Relaxed structures: AuSn

Biaxial strain was applied to AuSn in the (11-20) plane. Positive strain is tensile. The atoms and the rest of the lattice relaxed, so that the only stress is the imposed one.

AuSn (P63/mmc), +1% biaxial strain in the (11-20) plane, relaxed in PBEsol (our DFT code):
{"group": "Cmcm", "cell": {"a": 4.27, "b": 7.586, "c": 5.596}, "sites": [["Au", "4a", 0, 0, 0], ["Sn", "4c", 0, 0.3295, 0.25]]}

AuSn (P63/mmc), +1% biaxial strain in the (11-20) plane, relaxed in PBE (Quantum ESPRESSO):
{"group": "Cmcm", "cell": {"a": 4.355, "b": 7.728, "c": 5.719}, "sites": [["Au", "4a", 0, 0, 0], ["Sn", "4c", 0, 0.3298, 0.25]]}

AuSn (P63/mmc), +1% biaxial strain in the (11-20) plane, relaxed in r2SCAN (our DFT code):
{"group": "Cmcm", "cell": {"a": 4.294, "b": 7.622, "c": 5.652}, "sites": [["Au", "4a", 0, 0, 0], ["Sn", "4c", 0, 0.3296, 0.25]]}

AuSn (P63/mmc), +2% biaxial strain in the (11-20) plane, relaxed in PBEsol (our DFT code):
{"group": "Cmcm", "cell": {"a": 4.212, "b": 7.661, "c": 5.651}, "sites": [["Au", "4a", 0, 0, 0], ["Sn", "4c", 0, 0.3263, 0.25]]}

AuSn (P63/mmc), +2% biaxial strain in the (11-20) plane, relaxed in PBE (Quantum ESPRESSO):
{"group": "Cmcm", "cell": {"a": 4.297, "b": 7.805, "c": 5.775}, "sites": [["Au", "4a", 0, 0, 0], ["Sn", "4c", 0, 0.3267, 0.25]]}

AuSn (P63/mmc), +2% biaxial strain in the (11-20) plane, relaxed in r2SCAN (our DFT code):
{"group": "Cmcm", "cell": {"a": 4.237, "b": 7.697, "c": 5.708}, "sites": [["Au", "4a", 0, 0, 0], ["Sn", "4c", 0, 0.3264, 0.25]]}

AuSn (P63/mmc), +3% biaxial strain in the (11-20) plane, relaxed in PBEsol (our DFT code):
{"group": "Cmcm", "cell": {"a": 4.158, "b": 7.736, "c": 5.707}, "sites": [["Au", "4a", 0, 0, 0], ["Sn", "4c", 0, 0.3234, 0.25]]}

AuSn (P63/mmc), +3% biaxial strain in the (11-20) plane, relaxed in PBE (Quantum ESPRESSO):
{"group": "Cmcm", "cell": {"a": 4.242, "b": 7.881, "c": 5.832}, "sites": [["Au", "4a", 0, 0, 0], ["Sn", "4c", 0, 0.3239, 0.25]]}

AuSn (P63/mmc), +3% biaxial strain in the (11-20) plane, relaxed in r2SCAN (our DFT code):
{"group": "Cmcm", "cell": {"a": 4.186, "b": 7.773, "c": 5.764}, "sites": [["Au", "4a", 0, 0, 0], ["Sn", "4c", 0, 0.3237, 0.25]]}

AuSn (P63/mmc), +3% biaxial strain in the (11-20) plane, other dimensions held, relaxed in PBEsol (our DFT code):
{"group": "Cmcm", "cell": {"a": 4.336, "b": 7.736, "c": 5.707}, "sites": [["Au", "4a", 0, 0, 0], ["Sn", "4c", 0, 0.3292, 0.25]]}

AuSn (P63/mmc), +3% biaxial strain in the (11-20) plane, other dimensions held, relaxed in PBE (Quantum ESPRESSO):
{"group": "Cmcm", "cell": {"a": 4.418, "b": 7.881, "c": 5.832}, "sites": [["Au", "4a", 0, 0, 0], ["Sn", "4c", 0, 0.3295, 0.25]]}

AuSn (P63/mmc), +3% biaxial strain in the (11-20) plane, other dimensions held, relaxed in r2SCAN (our DFT code):
{"group": "Cmcm", "cell": {"a": 4.357, "b": 7.773, "c": 5.764}, "sites": [["Au", "4a", 0, 0, 0], ["Sn", "4c", 0, 0.3292, 0.25]]}
